Relaxed structures: MgLa2FeO6

In MgLa2FeO6, every O atom was replaced by S or Se. Each began in the structure of MgLa2FeO6, and the atoms and the lattice relaxed within its symmetry.

MgLa2FeO6 (R-3), spin-polarized, relaxed in HSE06:
{"group": "R-3", "cell": {"a": 5.491, "c": 13.129}, "sites": [["Fe", "3b", 0, 0, 0.5], ["La", "6c", 0, 0, 0.2511], ["Mg", "3a", 0, 0, 0], ["O", "18f", 0.0153, 0.45, 0.247]]}

MgLa2FeS6 (R-3), spin-polarized, relaxed in HSE06 (doubtful):
{"group": "R-3", "cell": {"a": 6.919, "c": 14.629}, "sites": [["Fe", "3b", 0, 0, 0.5], ["La", "6c", 0, 0, 0.2551], ["Mg", "3a", 0, 0, 0], ["S", "18f", 0.0207, 0.4218, 0.2492]]}

MgLa2FeSe6 (R-3), spin-polarized, relaxed in HSE06 (doubtful):
{"group": "R-3", "cell": {"a": 7.325, "c": 15.068}, "sites": [["Fe", "3b", 0, 0, 0.5], ["La", "6c", 0, 0, 0.2552], ["Mg", "3a", 0, 0, 0], ["Se", "18f", 0.0208, 0.4165, 0.2499]]}
